Relaxed structures: RuCuAl

Films of RuCuAl with (110) faces were cut to different thicknesses. Each has the bulk's composition, and bare surfaces. The in-plane lattice was held at the bulk's, and all atoms relaxed.

The (110) surface of RuCuAl (F-43m), 4.0 Å film, relaxed in r2SCAN (VASP):
6
Lattice="3.9804 0 0 0 5.6292 0 0 0 14.9856" pbc="T T F"
Cu 1.99 5.475 6.062
Al 0 1.449 6.574
Ru 0 4.335 7.089
Ru 1.99 1.52 7.897
Al 1.99 4.263 8.411
Cu 0 2.66 8.924

The (110) surface of RuCuAl (F-43m), 4.0 Å film, relaxed in PBEsol (VASP):
6
Lattice="3.9666 0 0 0 5.6096 0 0 0 14.9856" pbc="T T F"
Cu 1.983 5.45 6.076
Al 0 1.457 6.566
Ru 0 4.312 7.075
Ru 1.983 1.507 7.911
Al 1.983 4.262 8.42
Cu 0 2.645 8.909

The (110) surface of RuCuAl (F-43m), 6.0 Å film, relaxed in r2SCAN (VASP):
9
Lattice="3.9804 0 0 0 5.6292 0 0 0 16.9713" pbc="T T F"
Cu 1.99 0.118 5.96
Al 0 1.599 6.341
Ru 0 4.823 7.24
Ru 1.99 0.6 8.486
Cu 0 2.414 8.486
Al 1.99 3.608 8.486
Ru 0 4.823 9.732
Al 0 1.599 10.63
Cu 1.99 0.118 11.012

The (110) surface of RuCuAl (F-43m), 6.0 Å film, relaxed in PBEsol (VASP):
9
Lattice="3.9666 0 0 0 5.6096 0 0 0 16.9713" pbc="T T F"
Cu 1.983 0.079 5.97
Al 0 1.615 6.325
Ru 0 4.834 7.254
Ru 1.983 0.602 8.486
Cu 0 2.394 8.486
Al 1.983 3.58 8.486
Ru 0 4.834 9.718
Al 0 1.615 10.646
Cu 1.983 0.079 11.002

The (110) surface of RuCuAl (F-43m), 7.9 Å film, relaxed in r2SCAN (VASP):
12
Lattice="3.9804 0 0 0 5.6292 0 0 0 18.9569" pbc="T T F"
Cu 1.99 5.529 6.178
Al 0 1.443 6.594
Ru 0 4.042 6.705
Ru 1.99 1.555 8.056
Al 1.99 4.22 8.234
Cu 0 2.913 8.889
Cu 1.99 0.099 10.068
Al 0 1.405 10.723
Ru 0 4.37 10.901
Ru 1.99 1.228 12.252
Al 1.99 4.257 12.363
Cu 0 2.714 12.779

The (110) surface of RuCuAl (F-43m), 7.9 Å film, relaxed in PBEsol (VASP):
12
Lattice="3.9666 0 0 0 5.6096 0 0 0 18.9569" pbc="T T F"
Cu 1.983 5.507 6.194
Al 0 1.423 6.617
Ru 0 4.058 6.708
Ru 1.983 1.537 8.097
Al 1.983 4.216 8.263
Cu 0 2.893 8.858
Cu 1.983 0.088 10.099
Al 0 1.411 10.694
Ru 0 4.342 10.86
Ru 1.983 1.254 12.249
Al 1.983 4.228 12.34
Cu 0 2.703 12.763

The (110) surface of RuCuAl (F-43m), 9.9 Å film, relaxed in r2SCAN (VASP):
15
Lattice="3.9804 0 0 0 5.6292 0 0 0 20.9426" pbc="T T F"
Al 0 1.184 6.309
Cu 1.99 4.559 6.973
Cu 0 3.177 7.729
Ru 1.99 1.353 7.853
Ru 0 5.618 8.46
Al 1.99 3.499 9.129
Cu 1.99 0.296 10.471
Al 0 1.753 10.471
Ru 0 4.202 10.471
Al 1.99 3.499 11.813
Ru 0 5.618 12.483
Ru 1.99 1.353 13.09
Cu 0 3.177 13.213
Cu 1.99 4.559 13.97
Al 0 1.184 14.634

The (110) surface of RuCuAl (F-43m), 9.9 Å film, relaxed in PBEsol (VASP):
15
Lattice="3.9666 0 0 0 5.6096 0 0 0 20.9426" pbc="T T F"
Al 0 1.158 6.308
Cu 1.983 4.561 6.973
Cu 0 3.164 7.719
Ru 1.983 1.345 7.876
Ru 0 5.596 8.47
Al 1.983 3.5 9.125
Cu 1.983 0.291 10.471
Al 0 1.745 10.471
Ru 0 4.192 10.471
Al 1.983 3.5 11.818
Ru 0 5.596 12.472
Ru 1.983 1.345 13.067
Cu 0 3.164 13.223
Cu 1.983 4.561 13.969
Al 0 1.158 14.634
